SrTiAs2O8 (C2/c)

SrTiAs2O8 was built from SrTiP2O8 (C2/c) by replacing P by As.

Structure relaxed by r2SCAN in the program VASP. Also run on that structure: the hybrid HSE06 (VASP). Relaxed separately: PBEsol (GPAW) and the machine-learned potential SevenNet-0+D3(BJ).

Computing times, on virtual CPUs of a shared Intel Xeon server
Method | k-points | One run
r2SCAN (VASP) | 5×5×3 | not given
PBEsol (GPAW) | 5×5×3 | 6.8 min on 8 CPUs
HSE06 (VASP) | 3×3×2 | not given
SevenNet-0+D3(BJ) | n/a | under 1 s on 1 CPU
One run is the wall time to compute the 24-atom cell from scratch, at fixed geometry with those k-points, plus any analysis of its bands, orbitals and charges, which differs between methods.

{"space_group": "C2/c (No. 15)", "abc_angstrom": [16.698, 5.444, 8.299], "angles": [90, 116.86, 90], "sites": [["O", "8f", 0.0414, 0.2887, 0.0944], ["O", "8f", 0.3567, 0.4628, 0.1368], ["O", "8f", 0.3343, 0.0301, 0.5858], ["O", "8f", 0.2285, 0.226, 0.2044], ["As", "8f", 0.1434, 0.2357, 0.2612], ["Ti", "4c", 0.25, 0.25, 0], ["Sr", "4e", 0, 0.6768, 0.25]]}

Sr has 8 O at 2.63 to 2.72 Å; Ti has 6 O at 1.89 to 1.99 Å; As has 4 O at 1.66 to 1.72 Å.

Property | Method and value
Band gap (eV) | r2SCAN gives 3.05, HSE06 gives 4.34, PBEsol gives 2.55
Formation energy (eV/atom) | r2SCAN gives −2.305, PBEsol gives −2.087, SevenNet-0+D3(BJ) gives −2.138
Volume per atom (Å³) | r2SCAN gives 14.02, PBEsol gives 14.04, SevenNet-0+D3(BJ) gives 13.98
Bulk modulus (GPa) | SevenNet-0+D3(BJ) gives 61
Harmonic-mean electron mass (m_e) | PBEsol gives 1.355

In r2SCAN the gap is nearly direct; the valence edge is mainly O p; the conduction edge is mainly Ti d.

At 0 K, SevenNet-0+D3(BJ) finds no imaginary vibration at the zone centre.